Computed properties of Zr5MoCu2 (I4/mmm)

Zr5MoCu2 was modelled from Ti5MoCu2 (I4/mmm) by replacing Ti by Zr.

Method
Structure relaxed by r2SCAN in the program VASP. Relaxed separately: PBEsol (VASP) and the machine-learned potential MACE-MPA-0.

Computing times, on virtual CPUs of a shared Intel Xeon server
Method | k-points | One run
r2SCAN (VASP) | 8×8×8 | not given
r2SCAN (GPAW) | 8×8×8 | 7.4 min on 8 CPUs
PBEsol (VASP) | 8×8×8 | not given
OFR2 (VASP) | 8×8×8 | not given
MACE-MPA-0 | n/a | under 1 s on 1 CPU
One run is the wall time to compute the 8-atom cell from scratch, at fixed geometry with those k-points, plus any analysis of its bands, orbitals and charges, which differs between methods.

The density of states is a broadened average over interpolated bands, and can be 20% or more from the value at the Fermi level itself.

Properties
Property | Method and value
Formation energy (eV/atom) | r2SCAN gives 0.001, PBEsol gives −0.026, MACE-MPA-0 gives −0.044
Volume per atom (Å³) | r2SCAN gives 18.89, PBEsol gives 18.24, MACE-MPA-0 gives 19.12
Bulk modulus (GPa) | MACE-MPA-0 gives 100
Density of states at E_F (states/eV per atom) | r2SCAN gives 1.12, PBEsol gives 1.12

It has no band gap in r2SCAN, and the states at the Fermi level are mainly Zr d. The force field EAM disagrees on the bulk modulus, giving 130 GPa.

Stability
At 0 K, MACE-MPA-0 finds no imaginary vibration in a supercell of 64 atoms.

Structure
{"space_group": "I4/mmm (No. 139)", "abc_angstrom": [4.804, 4.804, 13.094], "angles": [90, 90, 90], "sites": [["Zr", "2a", 0, 0, 0], ["Zr", "8g", 0, 0.5, 0.1291], ["Cu", "4e", 0, 0, 0.2487], ["Mo", "2b", 0, 0, 0.5]]}